Crystal record: SrPdSb (I41md)

The starting structure is a calculated one from the Alexandria database (agm002321044).

We optimised the atoms and lattice with plane-wave r2SCAN in our DFT code, keeping the symmetry. For comparison we relaxed it with PBEsol (our DFT code) and the machine-learned potential SevenNet-l3i5.

Computing times, on virtual CPUs of a shared AMD EPYC server
Method | k-points | One run
r2SCAN (our DFT code) | 8×8×8 | 76 s on 1 CPU
r2SCAN (VASP) | 8×8×8 | not given
PBEsol (our DFT code) | 8×8×8 | 60 s on 1 CPU
TASK (VASP) | 8×8×8 | not given
r2SCAN+SOC (our DFT code) | 8×8×8 | 99 s on 2 CPUs
HSE06 (our DFT code) | 8×8×8 | 56 s on 12 CPUs
SevenNet-l3i5 | n/a | under 1 s on 1 CPU
One run is the wall time to compute the 6-atom cell from scratch, at fixed geometry with those k-points, plus any analysis of its bands, orbitals and charges, which differs between methods.

The density of states is a broadened average over interpolated bands, and can be 20% or more from the value at the Fermi level itself.

The crystal is tetragonal (I41md). Its primitive cell in POSCAR format:
SrPdSb
1.0
0 -4.5393 0
4.5393 0 0
-2.2696 2.2696 7.9077
Sr Pd Sb
2 2 2
Direct
0.0004 0.0004 0.0009
0.7504 0.2504 0.5009
0.4175 0.4175 0.8349
0.1675 0.6675 0.3349
0.5836 0.5836 0.1672
0.3336 0.8336 0.6672

Property | r2SCAN | PBEsol | SevenNet-l3i5
Formation energy (eV/atom) | −1.020 | −0.905 | −0.912
Volume per atom (Å³) | 27.16 | 26.32 | 27.53
Bulk modulus (GPa) | n/a | 65 | 60
Density of states at E_F (states/eV per atom) | 0.40 | 0.40 | n/a
Shear modulus (GPa) | n/a | 25 | 15
Debye temperature from elasticity (K) | n/a | 216 | 169
Highest phonon at Γ (cm⁻¹) | n/a | 202 | 154

It has no band gap in r2SCAN, and the states at the Fermi level are mainly Sb p and Pd d. It has none in HSE06 either.

At 0 K, PBEsol finds no imaginary vibration at the zone centre.